Relaxed structures: NiCuAl

Films of NiCuAl with (010) faces were cut to different thicknesses. Each has the bulk's composition, and bare surfaces. Indices refer to the conventional cell of the ordered crystal (Imm2). The in-plane lattice was held at the bulk's, and all atoms relaxed.

The (010) surface of NiCuAl (Imm2), 5.0 Å film, relaxed in PBE (VASP):
9
Lattice="8.0658 0 0 0 2.7474 0 0 0 16.3019" pbc="T T F"
Cu 1.315 1.374 6.519
Ni 6.767 1.374 6.547
Al 4.031 1.374 6.589
Ni 2.676 0 8.151
Cu 5.434 0 8.151
Al 7.994 0 8.151
Al 4.031 1.374 9.713
Cu 1.315 1.374 9.782
Ni 6.767 1.374 9.755

The (010) surface of NiCuAl (Imm2), 6.6 Å film, relaxed in PBE (VASP):
12
Lattice="8.0658 0 0 0 2.7474 0 0 0 17.9528" pbc="T T F"
Cu 1.254 1.374 6.565
Al 4.171 1.374 6.571
Ni 6.673 1.374 6.576
Ni 2.767 0 7.991
Al 7.943 0 8.16
Cu 5.424 0 8.3
Cu 1.391 1.374 9.653
Al 3.91 1.374 9.793
Ni 6.799 1.374 9.962
Al 0.138 0 11.382
Ni 2.64 0 11.376
Cu 5.287 0 11.388

The (010) surface of NiCuAl (Imm2), 8.3 Å film, relaxed in PBE (VASP):
15
Lattice="8.0658 0 0 0 2.7474 0 0 0 19.6037" pbc="T T F"
Cu 1.289 1.374 6.437
Al 4.137 1.374 6.639
Ni 6.666 1.374 6.648
Ni 2.671 0 8.022
Al 8.064 0 8.09
Cu 5.398 0 8.353
Cu 1.363 1.374 9.802
Al 3.831 1.374 9.802
Ni 6.916 1.374 9.802
Cu 5.398 0 11.25
Al 8.064 0 11.514
Ni 2.671 0 11.582
Al 4.137 1.374 12.965
Ni 6.666 1.374 12.956
Cu 1.289 1.374 13.166
